Relaxed structures: AlVC2

Films of AlVC2 with (10-10) faces were cut to different thicknesses. Each has the bulk's composition, and bare surfaces. Indices refer to the conventional cell of the ordered crystal (P63mc). The in-plane lattice was held at the bulk's, and all atoms relaxed.

The (10-10) surface of AlVC2 (P63mc), 8.5 Å film, relaxed in PBEsol (Quantum ESPRESSO):
24
Lattice="3.2891 0 0 0 9.8213 0 0 0 20.5963" pbc="T T F"
C 0 7.194 6.642
Al 0 9.214 6.816
C 1.645 0.402 7.268
V 1.645 6.432 7.264
C 1.645 4.421 7.352
V 1.645 2.357 7.778
Al 0 4.399 8.451
C 0 2.356 8.696
C 1.645 7.231 9.111
Al 1.645 9.382 9.203
V 0 6.762 10.021
C 0 0.034 10.231
C 0 4.945 10.365
V 0 1.851 10.575
Al 1.645 4.471 11.394
C 1.645 2.321 11.485
C 0 7.266 11.9
Al 0 9.31 12.145
V 1.645 7.268 12.818
C 1.645 9.332 13.244
V 1.645 1.521 13.332
C 1.645 5.313 13.328
Al 0 4.304 13.78
C 0 2.284 13.955

The (10-10) surface of AlVC2 (P63mc), 14.2 Å film, relaxed in PBEsol (Quantum ESPRESSO):
40
Lattice="3.2891 0 0 0 9.8213 0 0 0 26.2935" pbc="T T F"
C 0 7.234 6.686
Al 0 9.242 6.798
C 1.645 0.419 7.246
C 1.645 4.465 7.326
V 1.645 6.488 7.324
V 1.645 2.374 7.712
Al 0 4.428 8.409
C 0 2.358 8.625
C 1.645 7.21 9.207
Al 1.645 9.337 9.197
V 0 6.776 10.181
C 0 9.818 10.233
C 0 4.946 10.309
V 0 1.824 10.458
C 1.645 2.327 11.336
Al 1.645 4.388 11.262
C 0 7.206 12.122
Al 0 9.251 12.165
C 1.645 0.01 13.127
V 1.645 6.756 13.071
V 1.645 1.845 13.223
C 1.645 4.921 13.166
Al 0 4.34 14.129
C 0 2.295 14.172
C 1.645 7.237 14.958
Al 1.645 9.298 15.032
V 0 6.734 15.836
C 0 0.035 15.984
V 0 1.865 16.112
C 0 4.907 16.061
C 1.645 2.299 17.086
Al 1.645 4.426 17.097
C 0 7.269 17.668
Al 0 9.339 17.884
V 1.645 7.285 18.582
V 1.645 1.577 18.97
C 1.645 5.33 19.048
C 1.645 9.376 18.967
Al 0 4.331 19.496
C 0 2.324 19.607
